Relaxed structures: NiMnSb

In NiMnSb, every Ni atom was replaced by Co or Ir. Each began in the structure of NiMnSb, and the atoms and the lattice relaxed within its symmetry.

IrMnSb (F-43m), spin-polarized, relaxed in PBEsol (VASP):
{"group": "F-43m", "cell": {"a": 6.03}, "sites": [["Ir", "4a", 0, 0, 0], ["Mn", "4d", 0.25, 0.25, 0.75], ["Sb", "4c", 0.25, 0.25, 0.25]]}

IrMnSb (F-43m), held on the lattice of NiMnSb, spin-polarized, relaxed in PBEsol (VASP):
{"group": "F-43m", "cell": {"a": 5.82}, "sites": [["Ir", "4a", 0, 0, 0], ["Mn", "4d", 0.25, 0.25, 0.75], ["Sb", "4c", 0.25, 0.25, 0.25]]}
